Crystal record: LaCo2Sn2B (P4/mmm)

This crystal was derived from LaCo2Ga2B (P4/mmm) by replacing Ga by Sn.

Method
Structure relaxed by r2SCAN in our DFT code. Relaxed separately: the hybrid HSE06 (our DFT code) and PBEsol (our DFT code).

Computing times, on virtual CPUs of a shared Intel Xeon server
Method | k-points | One run
r2SCAN (our DFT code) | 10×10×7 | 1.9 min on 2 CPUs
PBEsol (our DFT code) | 10×10×7 | 1.8 min on 1 CPU
r2SCAN (our DFT code, second run) | 10×10×7 | 2.8 min on 1 CPU
OFR2 (VASP) | 10×10×7 | not given
HSE06 (our DFT code) | 8×8×6 | 2 min on 8 CPUs
PBEsol+DMFT (w2dynamics) | 10×10×6 | not given
One run is the wall time to compute the 6-atom cell from scratch, at fixed geometry with those k-points, plus any analysis of its bands, orbitals and charges, which differs between methods. DMFT's k-points and times are for primitive cells, which can have fewer atoms, and one run covers its bands and all the iterations of its loop.

A machine-learned potential finds that this structure, once disturbed, distorts and gains at least 57 meV per atom. r2SCAN tends to overstate a metal's moments. HSE06 tends to make a metal's bands too wide and its moments too large, so a GGA is often nearer to measurement. Bulk LaCo2Sn2B was computed with parallel spins. At its relaxed geometry under PBEsol, the lower of two antiparallel starts ends within 15 meV per magnetic atom, so the true order is left open. That test may not hold for r2SCAN, which finds much larger moments.

Properties
Formation energy (eV/atom): r2SCAN gives −0.261, HSE06 gives −0.262, PBEsol gives −0.342
Spin moment per atom (μB): r2SCAN gives 0.38, HSE06 gives 0.38, PBEsol gives 0.22
Volume per atom (Å³): r2SCAN gives 17.89, HSE06 gives 17.75, PBEsol gives 16.84
Bulk modulus (GPa): PBEsol gives 123

It has no band gap in r2SCAN. It has none in HSE06 either. Dynamical mean-field theory (PBEsol+DMFT in w2dynamics; U = 7.3 eV and J = 0.88 eV on Co d; no 4f states) describes the paramagnet at 600 K. Such results depend on U and J. The paramagnet is a Fermi liquid. It has a mass enhancement of 1.5 and no large unscreened d moment.

Stability
At 0 K, r2SCAN finds no imaginary vibration at the zone centre, though the machine-learned potential PET-OMat-S finds it unstable, with imaginary vibration in a supercell of 48 atoms (down to 68i cm⁻¹).

Structure
The crystal is tetragonal (P4/mmm). Its primitive cell in extended XYZ format, in Å:
6
Lattice="4.0806 0 0 0 0 -4.0806 0 6.4451 0" pbc="T T T"
B 0 3.223 0
Co 0 3.223 -2.04
Co 2.04 3.223 0
Sn 2.04 1.628 -2.04
Sn 2.04 4.817 -2.04
La 0 0 0